Relaxed structures: Ti2InC

Films of Ti2InC with (11-20) faces were cut to different thicknesses. Each has the bulk's composition, and bare surfaces. Indices refer to the conventional cell of the ordered crystal (P63/mmc). The in-plane lattice was held at the bulk's, and all atoms relaxed.

The (11-20) surface of Ti2InC (P63/mmc), 4.7 Å film, relaxed in PBEsol:
24
Lattice="14.03 0 0 0 5.3824 0 0 0 16.1075" pbc="T T F"
In 3.507 0.711 6.464
In 10.522 4.671 6.464
Ti 8.117 1.024 6.642
Ti 12.928 1.024 6.642
C 0 2.691 6.602
C 7.015 2.691 6.602
Ti 1.102 4.358 6.642
Ti 5.913 4.358 6.642
C 0 0 8.054
C 7.015 0 8.054
Ti 1.149 1.787 8.054
Ti 5.866 1.787 8.054
In 10.522 1.99 8.054
In 3.507 3.392 8.054
Ti 8.164 3.596 8.054
Ti 12.881 3.596 8.054
Ti 8.117 1.024 9.465
Ti 12.928 1.024 9.465
C 0 2.691 9.505
C 7.015 2.691 9.505
Ti 1.102 4.358 9.465
Ti 5.913 4.358 9.465
In 3.507 0.711 9.643
In 10.522 4.671 9.643

The (11-20) surface of Ti2InC (P63/mmc), 6.2 Å film, relaxed in PBEsol:
32
Lattice="14.03 0 0 0 5.3824 0 0 0 17.6613" pbc="T T F"
In 3.507 0.716 6.566
Ti 8.1 1.038 6.604
Ti 12.945 1.038 6.604
C 0 2.691 6.624
C 7.015 2.691 6.624
Ti 1.085 4.345 6.604
Ti 5.93 4.345 6.604
In 10.522 4.666 6.566
In 10.522 1.935 7.941
In 3.507 3.447 7.941
C 0 0 7.987
C 7.015 0 7.987
Ti 1.125 1.793 8.095
Ti 5.89 1.793 8.095
Ti 8.14 3.59 8.095
Ti 12.905 3.59 8.095
Ti 8.14 0.899 9.566
Ti 12.905 0.899 9.566
Ti 1.125 4.484 9.566
Ti 5.89 4.484 9.566
In 3.507 0.756 9.72
C 0 2.691 9.674
C 7.015 2.691 9.674
In 10.522 4.626 9.72
C 0 0 11.037
C 7.015 0 11.037
Ti 1.085 1.654 11.057
Ti 5.93 1.654 11.057
In 10.522 1.975 11.095
In 3.507 3.407 11.095
Ti 8.1 3.729 11.057
Ti 12.945 3.729 11.057

The (11-20) surface of Ti2InC (P63/mmc), 7.8 Å film, relaxed in PBEsol:
40
Lattice="14.03 0 0 0 5.3824 0 0 0 19.2151" pbc="T T F"
In 3.507 0.749 6.537
In 10.522 4.633 6.537
Ti 8.099 1.027 6.625
Ti 12.946 1.027 6.625
C 0 2.691 6.625
C 7.015 2.691 6.625
Ti 1.084 4.355 6.625
Ti 5.931 4.355 6.625
C 0 0 8.025
C 7.015 0 8.025
In 10.522 1.901 7.983
In 3.507 3.481 7.983
Ti 1.13 1.792 8.069
Ti 5.885 1.792 8.069
Ti 8.145 3.59 8.069
Ti 12.9 3.59 8.069
In 3.507 0.836 9.608
Ti 8.118 0.902 9.608
Ti 12.927 0.902 9.608
C 0 2.691 9.608
C 7.015 2.691 9.608
Ti 1.103 4.48 9.608
Ti 5.912 4.48 9.608
In 10.522 4.546 9.608
Ti 1.13 1.792 11.146
Ti 5.885 1.792 11.146
Ti 8.145 3.59 11.146
Ti 12.9 3.59 11.146
C 0 0 11.19
C 7.015 0 11.19
In 10.522 1.901 11.232
In 3.507 3.481 11.232
Ti 8.099 1.027 12.59
Ti 12.946 1.027 12.59
C 0 2.691 12.59
C 7.015 2.691 12.59
Ti 1.084 4.355 12.59
Ti 5.931 4.355 12.59
In 3.507 0.749 12.678
In 10.522 4.633 12.678
